Relaxed structures: MnFe4Co3

In MnFe4Co3, one Mn atom in 4 was replaced by Li or Cr. All runs used one cell of 32 atoms, in which the atoms and the lattice relaxed.

MnFe4Co3 (R-3m), spin-polarized, relaxed in r2SCAN+rVV10:
{"group": "R-3m", "cell": {"a": 8.011, "c": 4.928}, "sites": [["Co", "9e", 0, 0.5, 0], ["Fe", "3a", 0, 0, 0], ["Fe", "9d", 0, 0.5, 0.5], ["Mn", "3b", 0, 0, 0.5]]}

Li substituting for Mn in MnFe4Co3 (R-3m), 1 in 4, spin-polarized, relaxed in r2SCAN:
{"group": "R-3m", "cell": {"a": 8.03, "c": 19.753}, "sites": [["Co", "18h", 0.0001, 0.5, 0.8754], ["Co", "18h", 0.0005, 0.5002, 0.3745], ["Fe", "6c", 0, 0, 0.1248], ["Fe", "6c", 0, 0, 0.3776], ["Fe", "9d", 0, 0.5, 0.5], ["Fe", "9e", 0, 0.5, 0], ["Fe", "18h", 0.0006, 0.5003, 0.7508], ["Li", "3b", 0, 0, 0.5], ["Mn", "3a", 0, 0, 0], ["Mn", "6c", 0, 0, 0.2496]]}

Li substituting for Mn in MnFe4Co3 (R-3m), 1 in 4, spin-polarized, relaxed in PBEsol:
{"group": "R-3m", "cell": {"a": 7.91, "c": 19.361}, "sites": [["Co", "18h", 0.0002, 0.5001, 0.625], ["Co", "18h", 0.0017, 0.5008, 0.8753], ["Fe", "6c", 0, 0, 0.1253], ["Fe", "6c", 0, 0, 0.3736], ["Fe", "9d", 0, 0.5, 0.5], ["Fe", "9e", 0, 0.5, 0], ["Fe", "18h", 0.0018, 0.5009, 0.2494], ["Li", "3b", 0, 0, 0.5], ["Mn", "3a", 0, 0, 0], ["Mn", "6c", 0, 0, 0.2497]]}

Li substituting for Mn in MnFe4Co3 (R-3m), 1 in 4, spin-polarized, relaxed in r2SCAN+rVV10:
{"group": "R-3m", "cell": {"a": 8.003, "c": 19.678}, "sites": [["Co", "18h", 0.0001, 0.5, 0.1246], ["Co", "18h", 0.0005, 0.5002, 0.3745], ["Fe", "6c", 0, 0, 0.1248], ["Fe", "6c", 0, 0, 0.3776], ["Fe", "9d", 0, 0.5, 0.5], ["Fe", "9e", 0, 0.5, 0], ["Fe", "18h", 0.0007, 0.5003, 0.7509], ["Li", "3b", 0, 0, 0.5], ["Mn", "3a", 0, 0, 0], ["Mn", "6c", 0, 0, 0.2496]]}

Cr substituting for Mn in MnFe4Co3 (R-3m), 1 in 4, spin-polarized, relaxed in r2SCAN:
{"group": "R-3m", "cell": {"a": 8.036, "c": 19.712}, "sites": [["Co", "18h", 0, 0.5, 0.3749], ["Co", "18h", 0.0031, 0.5016, 0.1255], ["Cr", "3b", 0, 0, 0.5], ["Fe", "6c", 0, 0, 0.1249], ["Fe", "6c", 0, 0, 0.3777], ["Fe", "9d", 0, 0.5, 0.5], ["Fe", "9e", 0, 0.5, 0], ["Fe", "18h", 0.0014, 0.5007, 0.7498], ["Mn", "3a", 0, 0, 0], ["Mn", "6c", 0, 0, 0.2503]]}

Cr substituting for Mn in MnFe4Co3 (R-3m), 1 in 4, spin-polarized, relaxed in PBEsol:
{"group": "R-3m", "cell": {"a": 7.941, "c": 19.398}, "sites": [["Co", "18h", 0, 0.5, 0.6252], ["Co", "18h", 0.0017, 0.5009, 0.1254], ["Cr", "3b", 0, 0, 0.5], ["Fe", "6c", 0, 0, 0.1249], ["Fe", "6c", 0, 0, 0.3774], ["Fe", "9d", 0, 0.5, 0.5], ["Fe", "9e", 0, 0.5, 0], ["Fe", "18h", 0.0009, 0.5005, 0.75], ["Mn", "3a", 0, 0, 0], ["Mn", "6c", 0, 0, 0.2504]]}

Cr substituting for Mn in MnFe4Co3 (R-3m), 1 in 4, spin-polarized, relaxed in r2SCAN+rVV10:
{"group": "R-3m", "cell": {"a": 8.009, "c": 19.639}, "sites": [["Co", "18h", 0, 0.5, 0.3749], ["Co", "18h", 0.003, 0.5015, 0.1255], ["Cr", "3b", 0, 0, 0.5], ["Fe", "6c", 0, 0, 0.1249], ["Fe", "6c", 0, 0, 0.3776], ["Fe", "9d", 0, 0.5, 0.5], ["Fe", "9e", 0, 0.5, 0], ["Fe", "18h", 0.0013, 0.5007, 0.7498], ["Mn", "3a", 0, 0, 0], ["Mn", "6c", 0, 0, 0.2503]]}
